Relaxed structures: MgZn5S2Se4

In MgZn5S2Se4, a fraction x of the S atoms was replaced by Te. Every composition used one cell of 12 atoms with 2 of these sites, and the atoms and the lattice relaxed.

MgZn5S2Se4 (Cm), relaxed in LDA (CP2K):
{"group": "Cm", "cell": {"a": 20.319, "b": 3.921, "c": 6.443, "beta": 90.17}, "sites": [["Mg", "2a", 0.2262, 0, 0.5117], ["S", "2a", 0.2239, 0, 0.8951], ["S", "2a", 0.2804, 0.5, 0.3695], ["Se", "2a", 0.0569, 0.5, 0.8716], ["Se", "2a", 0.1094, 0, 0.3703], ["Se", "2a", 0.3863, 0.5, 0.8701], ["Se", "2a", 0.4427, 0, 0.3699], ["Zn", "2a", 0.054, 0.5, 0.4971], ["Zn", "2a", 0.1147, 0, 0.9952], ["Zn", "2a", 0.2752, 0.5, 0.0113], ["Zn", "2a", 0.3862, 0.5, 0.4934], ["Zn", "2a", 0.4441, 0, 0.9947]]}

MgZn5TeSSe4 (Cm), relaxed in PBEsol (our DFT code):
{"group": "Cm", "cell": {"a": 20.99, "b": 4.016, "c": 6.636, "beta": 90.3}, "sites": [["Mg", "2a", 0.2139, 0, 0.472], ["S", "2a", 0.2203, 0, 0.1079], ["Se", "2a", 0.057, 0.5, 0.1285], ["Se", "2a", 0.1051, 0, 0.6331], ["Se", "2a", 0.3896, 0.5, 0.1265], ["Se", "2a", 0.4472, 0, 0.6291], ["Te", "2a", 0.2825, 0.5, 0.633], ["Zn", "2a", 0.0543, 0.5, 0.5001], ["Zn", "2a", 0.1129, 0, 0.0027], ["Zn", "2a", 0.275, 0.5, 0.0223], ["Zn", "2a", 0.3969, 0.5, 0.4945], ["Zn", "2a", 0.4454, 0, 0.0004]]}

MgZn5TeSSe4 (Cm), relaxed in LDA (CP2K):
{"group": "Cm", "cell": {"a": 20.804, "b": 3.987, "c": 6.593, "beta": 90.33}, "sites": [["Mg", "2a", 0.2136, 0, 0.4726], ["S", "2a", 0.2205, 0, 0.1061], ["Se", "2a", 0.0571, 0.5, 0.1287], ["Se", "2a", 0.1044, 0, 0.634], ["Se", "2a", 0.3897, 0.5, 0.1264], ["Se", "2a", 0.4471, 0, 0.6293], ["Te", "2a", 0.2826, 0.5, 0.6333], ["Zn", "2a", 0.0542, 0.5, 0.4994], ["Zn", "2a", 0.1131, 0, 0.0032], ["Zn", "2a", 0.2751, 0.5, 0.023], ["Zn", "2a", 0.3971, 0.5, 0.4938], ["Zn", "2a", 0.4455, 0, 0.0002]]}

MgZn5Te2Se4 (Cm), relaxed in PBEsol (our DFT code):
{"group": "Cm", "cell": {"a": 21.614, "b": 4.103, "c": 6.712, "beta": 90.27}, "sites": [["Mg", "2a", 0.213, 0, 0.5261], ["Se", "2a", 0.0529, 0.5, 0.1236], ["Se", "2a", 0.0996, 0, 0.6268], ["Se", "2a", 0.3951, 0.5, 0.1216], ["Se", "2a", 0.4468, 0, 0.6226], ["Te", "2a", 0.2189, 0, 0.1178], ["Te", "2a", 0.288, 0.5, 0.6305], ["Zn", "2a", 0.0516, 0.5, 0.4927], ["Zn", "2a", 0.1029, 0, 0.9931], ["Zn", "2a", 0.286, 0.5, 0.0154], ["Zn", "2a", 0.3993, 0.5, 0.4868], ["Zn", "2a", 0.446, 0, 0.9929]]}

MgZn5Te2Se4 (Cm), relaxed in LDA (CP2K):
{"group": "Cm", "cell": {"a": 21.428, "b": 4.074, "c": 6.674, "beta": 90.24}, "sites": [["Mg", "2a", 0.2131, 0, 0.5251], ["Se", "2a", 0.0528, 0.5, 0.1237], ["Se", "2a", 0.0992, 0, 0.6272], ["Se", "2a", 0.3953, 0.5, 0.1219], ["Se", "2a", 0.4468, 0, 0.6227], ["Te", "2a", 0.2188, 0, 0.1169], ["Te", "2a", 0.2882, 0.5, 0.6319], ["Zn", "2a", 0.0517, 0.5, 0.4921], ["Zn", "2a", 0.1025, 0, 0.993], ["Zn", "2a", 0.2862, 0.5, 0.0167], ["Zn", "2a", 0.3996, 0.5, 0.4864], ["Zn", "2a", 0.4459, 0, 0.9924]]}
